Computed properties of YSc3GaN5 (I4mm)

This crystal was derived from YSc3InN5 (I4mm; itself made from ScN by substitution) by replacing In by Ga.

Structure relaxed by PBEsol in our DFT code. Also run on that structure: the hybrid B3LYP (our DFT code). Relaxed separately: the machine-learned potential MACE-MPA-0.

Computing times, on virtual CPUs of a shared Intel Xeon (Granite Rapids) server
Method | k-points | One run
PBEsol (our DFT code) | 7×7×7 | 55 s on 1 CPU
rSCAN (VASP) | 7×7×7 | not given
B3LYP (our DFT code) | 4×4×4 | 4.2 min on 1 CPU
MACE-MPA-0 | n/a | under 1 s on 1 CPU
One run is the wall time to compute the 10-atom cell from scratch, at fixed geometry with those k-points, plus any analysis of its bands, orbitals and charges, which differs between methods.

A machine-learned potential finds that this structure, once disturbed, distorts and gains at least 9 meV per atom.

{"space_group": "I4mm (No. 107)", "abc_angstrom": [3.227, 3.227, 22.298], "angles": [90, 90, 90], "sites": [["N", "2a", 0, 0, 0.8988], ["N", "2a", 0, 0, 0.3047], ["N", "2a", 0, 0, 0.7059], ["N", "2a", 0, 0, 0.1015], ["N", "2a", 0, 0, 0.4919], ["Sc", "2a", 0, 0, 0.9913], ["Sc", "2a", 0, 0, 0.804], ["Sc", "2a", 0, 0, 0.2049], ["Y", "2a", 0, 0, 0.5989], ["Ga", "2a", 0, 0, 0.3981]]}

Y has 6 N at 2.28 to 2.39 Å; Sc has 6 N at 2.06 to 2.46 Å; Ga has 6 N at 2.08 to 2.28 Å.

Method | Band gap (eV) | Formation energy (eV/atom) | Volume per atom (Å³) | Highest TO phonon at Γ (cm⁻¹)
PBEsol | 0.05 | −1.553 | 11.61 | 736
B3LYP | 1.62 | n/a | n/a | n/a
MACE-MPA-0 | n/a | −1.438 | 12.03 | 685

The PBEsol gap is so narrow that the bands may be crossed or inverted.

At 0 K, PBEsol finds it unstable, with imaginary vibration at the zone centre (down to 144i cm⁻¹).